Relaxed structures: Y6In3O2

Films of Y6In3O2 with (101) faces were cut to different thicknesses. Each has the bulk's composition, and bare surfaces. Indices refer to the conventional cell of the ordered crystal (I4/mmm). The in-plane lattice was held at the bulk's, and all atoms relaxed.

Y6In3O2 (I4/mmm), relaxed in r2SCAN+rVV10:
{"group": "I4/mmm", "cell": {"a": 4.669, "c": 24.55}, "sites": [["In", "2a", 0, 0, 0], ["In", "4e", 0, 0, 0.1754], ["O", "4e", 0, 0, 0.3995], ["Y", "4e", 0, 0, 0.3044], ["Y", "8g", 0, 0.5, 0.0847]]}

The (101) surface of Y6In3O2 (I4/mmm), 4.6 Å film, relaxed in r2SCAN:
11
Lattice="4.6867 0 0 -2.3433 12.5494 0 0 0 16.7786" pbc="T T F"
Y 0 1.627 6.678
O 2.343 1.992 6.887
Y 2.343 4.17 7.492
In 2.343 7.399 7.508
Y 0 9.685 7.763
In 2.343 11.675 8.389
Y 2.343 1.114 9.016
In 0 3.401 9.27
Y 0 6.63 9.287
O 0 8.808 9.892
Y 2.343 9.173 10.1

The (101) surface of Y6In3O2 (I4/mmm), 4.6 Å film, relaxed in PBEsol:
11
Lattice="4.6338 0 0 -2.3169 12.409 0 0 0 16.7786" pbc="T T F"
Y 0 1.623 6.707
O 2.317 1.992 6.882
Y 2.317 4.131 7.503
In 2.317 7.33 7.491
Y 0 9.575 7.753
In 2.317 11.544 8.389
Y 2.317 1.104 9.025
In 0 3.349 9.288
Y 0 6.548 9.276
O 0 8.687 9.897
Y 2.317 9.056 10.072

The (101) surface of Y6In3O2 (I4/mmm), 4.6 Å film, relaxed in r2SCAN+rVV10:
11
Lattice="4.6693 0 0 -2.3347 12.4953 0 0 0 16.7786" pbc="T T F"
Y 0 1.611 6.666
O 2.335 1.978 6.882
Y 2.335 4.158 7.474
In 2.335 7.369 7.523
Y 0 9.643 7.762
In 2.335 11.624 8.389
Y 2.335 1.111 9.017
In 0 3.384 9.256
Y 0 6.595 9.305
O 0 8.775 9.896
Y 2.335 9.142 10.113

The (101) surface of Y6In3O2 (I4/mmm), 9.1 Å film, relaxed in r2SCAN:
22
Lattice="4.6867 0 0 -2.3433 12.5494 0 0 0 21.3309" pbc="T T F"
Y 0 1.725 6.51
O 2.343 2.113 6.729
Y 2.343 4.199 7.555
In 2.343 7.33 7.794
Y 0 9.532 7.861
In 2.343 11.627 8.075
Y 2.343 0.965 8.814
In 0 3.293 9.32
Y 0 6.59 9.812
O 0 8.989 10.164
Y 2.343 9.359 10.195
Y 0 0.566 11.136
O 2.343 0.936 11.167
Y 2.343 3.335 11.519
In 2.343 6.632 12.011
Y 0 8.96 12.516
In 2.343 10.847 13.256
Y 2.343 0.393 13.47
In 0 2.595 13.537
Y 0 5.726 13.776
O 0 7.812 14.602
Y 2.343 8.2 14.821

The (101) surface of Y6In3O2 (I4/mmm), 9.1 Å film, relaxed in PBEsol:
22
Lattice="4.6338 0 0 -2.3169 12.409 0 0 0 21.3309" pbc="T T F"
Y 0 1.75 6.574
O 2.317 2.154 6.748
Y 2.317 4.18 7.611
In 2.317 7.292 7.797
Y 0 9.443 7.902
In 2.317 11.508 8.081
Y 2.317 0.972 8.852
In 0 3.249 9.365
Y 0 6.512 9.805
O 0 8.888 10.148
Y 2.317 9.275 10.209
Y 0 0.539 11.121
O 2.317 0.926 11.183
Y 2.317 3.302 11.526
In 2.317 6.565 11.966
Y 0 8.842 12.479
In 2.317 10.715 13.25
Y 2.317 0.372 13.429
In 0 2.522 13.534
Y 0 5.634 13.719
O 0 7.66 14.583
Y 2.317 8.064 14.757

The (101) surface of Y6In3O2 (I4/mmm), 9.1 Å film, relaxed in r2SCAN+rVV10:
22
Lattice="4.6693 0 0 -2.3347 12.4953 0 0 0 21.3309" pbc="T T F"
Y 0 1.712 6.501
O 2.335 2.098 6.728
Y 2.335 4.189 7.548
In 2.335 7.301 7.807
Y 0 9.486 7.863
In 2.335 11.575 8.082
Y 2.335 0.963 8.813
In 0 3.275 9.313
Y 0 6.552 9.828
O 0 8.948 10.168
Y 2.335 9.325 10.205
Y 0 0.558 11.126
O 2.335 0.935 11.163
Y 2.335 3.331 11.503
In 2.335 6.607 12.018
Y 0 8.919 12.517
In 2.335 10.803 13.249
Y 2.335 0.397 13.468
In 0 2.582 13.524
Y 0 5.693 13.783
O 0 7.784 14.603
Y 2.335 8.17 14.83

The (101) surface of Y6In3O2 (I4/mmm), 13.7 Å film, relaxed in r2SCAN:
33
Lattice="4.6867 0 0 -2.3433 12.5494 0 0 0 25.8832" pbc="T T F"
Y 0 1.792 6.553
O 2.343 2.196 6.731
Y 2.343 4.251 7.63
In 2.343 7.355 7.714
Y 0 9.545 7.824
In 2.343 11.657 8.061
Y 2.343 1.008 8.802
In 0 3.335 9.353
Y 0 6.583 9.814
O 0 8.927 10.096
Y 2.343 9.351 10.17
Y 0 0.697 11.091
O 2.343 1.029 11.146
Y 2.343 3.352 11.626
In 2.343 6.585 12.083
Y 0 8.82 12.49
In 2.343 10.8 12.942
Y 2.343 0.231 13.394
In 0 2.465 13.8
Y 0 5.698 14.257
O 0 8.022 14.737
Y 2.343 8.353 14.792
Y 2.343 12.249 15.713
O 2.343 0.123 15.788
Y 2.343 2.467 16.07
In 2.343 5.715 16.53
Y 0 8.042 17.082
In 2.343 9.942 17.822
Y 0 12.054 18.06
In 0 1.695 18.169
Y 0 4.799 18.253
O 0 6.855 19.152
Y 2.343 7.258 19.33

The (101) surface of Y6In3O2 (I4/mmm), 13.7 Å film, relaxed in PBEsol:
33
Lattice="4.6338 0 0 -2.3169 12.409 0 0 0 25.8832" pbc="T T F"
Y 0 1.826 6.633
O 2.317 2.235 6.774
Y 2.317 4.244 7.698
In 2.317 7.323 7.743
Y 0 9.46 7.884
In 2.317 11.543 8.097
Y 2.317 1.033 8.854
In 0 3.311 9.417
Y 0 6.512 9.842
O 0 8.839 10.105
Y 2.317 9.262 10.205
Y 0 0.684 11.102
O 2.317 1.037 11.173
Y 2.317 3.324 11.656
In 2.317 6.526 12.074
Y 0 8.715 12.497
In 2.317 10.679 12.942
Y 2.317 0.234 13.386
In 0 2.423 13.809
Y 0 5.625 14.227
O 0 7.912 14.71
Y 2.317 8.265 14.782
Y 2.317 12.096 15.679
O 2.317 0.11 15.779
Y 2.317 2.437 16.041
In 2.317 5.638 16.466
Y 0 7.916 17.029
In 2.317 9.815 17.787
Y 0 11.898 17.999
In 0 1.626 18.14
Y 0 4.705 18.186
O 0 6.714 19.109
Y 2.317 7.123 19.25

The (101) surface of Y6In3O2 (I4/mmm), 13.7 Å film, relaxed in r2SCAN+rVV10:
33
Lattice="4.6693 0 0 -2.3347 12.4953 0 0 0 25.8832" pbc="T T F"
Y 0 1.772 6.551
O 2.335 2.173 6.735
Y 2.335 4.234 7.623
In 2.335 7.323 7.732
Y 0 9.496 7.832
In 2.335 11.599 8.077
Y 2.335 1.002 8.81
In 0 3.316 9.353
Y 0 6.54 9.833
O 0 8.882 10.106
Y 2.335 9.309 10.183
Y 0 0.689 11.089
O 2.335 1.022 11.146
Y 2.335 3.346 11.623
In 2.335 6.555 12.095
Y 0 8.779 12.496
In 2.335 10.753 12.942
Y 2.335 0.232 13.387
In 0 2.456 13.788
Y 0 5.665 14.26
O 0 7.989 14.737
Y 2.335 8.322 14.794
Y 2.335 12.198 15.7
O 2.335 0.129 15.778
Y 2.335 2.471 16.05
In 2.335 5.695 16.53
Y 0 8.009 17.074
In 2.335 9.908 17.806
Y 0 12.01 18.052
In 0 1.689 18.151
Y 0 4.777 18.26
O 0 6.838 19.148
Y 2.335 7.239 19.333
